Relaxed structures: CoIn8

Films of CoIn8 with (10-10) faces were cut to different thicknesses. Each has the bulk's composition, and bare surfaces. The in-plane lattice was held at the bulk's, and all atoms relaxed.

The (10-10) surface of CoIn8 (P-62m), 6.7 Å film, relaxed in r2SCAN:
9
Lattice="7.7848 0 0 0 4.0123 0 0 0 17.832" pbc="T T F"
In 5.321 0 6.462
In 7.761 2.006 6.761
In 2.966 2.006 7.24
In 1.198 0 8.916
Co 3.882 0 8.916
In 5.641 2.006 8.916
In 2.966 2.006 10.592
In 7.761 2.006 11.071
In 5.321 0 11.37

The (10-10) surface of CoIn8 (P-62m), 6.7 Å film, relaxed in PBEsol:
9
Lattice="7.7927 0 0 0 3.8984 0 0 0 17.832" pbc="T T F"
In 5.308 0 6.417
In 7.779 1.949 6.742
In 2.977 1.949 7.222
In 1.182 0 8.916
Co 3.872 0 8.916
In 5.677 1.949 8.916
In 2.977 1.949 10.61
In 7.779 1.949 11.09
In 5.308 0 11.415

The (10-10) surface of CoIn8 (P-62m), 13.5 Å film, relaxed in r2SCAN:
18
Lattice="7.7848 0 0 0 4.0123 0 0 0 24.5805" pbc="T T F"
In 5.478 0 6.646
In 0.007 2.006 6.655
In 2.958 2.006 7.249
Co 3.864 0 8.819
In 1.101 0 8.967
In 5.725 2.006 8.981
In 2.941 2.006 10.434
In 7.769 2.006 11.224
In 5.19 0 11.297
In 1.297 0 13.283
In 3.876 2.006 13.357
In 6.833 2.006 14.146
In 4.993 0 15.613
In 1.832 2.006 15.6
Co 7.756 0 15.761
In 6.851 2.006 17.331
In 1.585 0 17.934
In 3.899 2.006 17.926

The (10-10) surface of CoIn8 (P-62m), 13.5 Å film, relaxed in PBEsol:
18
Lattice="7.7927 0 0 0 3.8984 0 0 0 24.5805" pbc="T T F"
In 5.407 0 6.582
In 0.005 1.949 6.67
In 2.979 1.949 7.222
In 1.1 0 8.939
Co 3.871 0 8.877
In 5.74 1.949 8.965
In 2.946 1.949 10.475
In 7.777 1.949 11.192
In 5.241 0 11.343
In 1.345 0 13.237
In 3.88 1.949 13.388
In 6.842 1.949 14.106
In 4.997 0 15.641
In 1.843 1.949 15.615
Co 7.767 0 15.703
In 6.876 1.949 17.359
In 3.902 1.949 17.91
In 1.511 0 17.999

The (10-10) surface of CoIn8 (P-62m), 20.2 Å film, relaxed in r2SCAN:
27
Lattice="7.7848 0 0 0 4.0123 0 0 0 31.3291" pbc="T T F"
In 5.452 0 6.608
In 0.025 2.006 6.699
In 3.008 2.006 7.187
Co 3.886 0 8.852
In 1.164 0 8.956
In 5.728 2.006 8.974
In 2.97 2.006 10.431
In 0.006 2.006 11.18
In 5.219 0 11.322
In 1.33 0 13.298
In 3.84 2.006 13.374
In 6.814 2.006 14.068
In 4.981 0 15.665
Co 7.744 0 15.665
In 1.809 2.006 15.665
In 6.814 2.006 17.261
In 1.33 0 18.031
In 3.84 2.006 17.955
In 5.219 0 20.007
In 0.006 2.006 20.149
In 2.97 2.006 20.898
In 1.164 0 22.373
In 5.728 2.006 22.355
Co 3.886 0 22.477
In 3.008 2.006 24.142
In 0.025 2.006 24.63
In 5.452 0 24.721

The (10-10) surface of CoIn8 (P-62m), 20.2 Å film, relaxed in PBEsol:
27
Lattice="7.7927 0 0 0 3.8984 0 0 0 31.3291" pbc="T T F"
In 5.411 0 6.562
In 0.029 1.949 6.721
In 3.026 1.949 7.19
In 1.163 0 8.948
Co 3.9 0 8.909
In 5.749 1.949 8.973
In 2.981 1.949 10.485
In 0.014 1.949 11.166
In 5.279 0 11.376
In 1.338 0 13.261
In 3.829 1.949 13.402
In 6.799 1.949 14.051
In 4.933 0 15.665
Co 7.737 0 15.665
In 1.804 1.949 15.665
In 6.799 1.949 17.278
In 3.829 1.949 17.927
In 1.338 0 18.068
In 5.279 0 19.953
In 0.014 1.949 20.163
In 2.981 1.949 20.845
In 1.163 0 22.381
Co 3.9 0 22.42
In 5.749 1.949 22.356
In 3.026 1.949 24.139
In 0.029 1.949 24.608
In 5.411 0 24.767
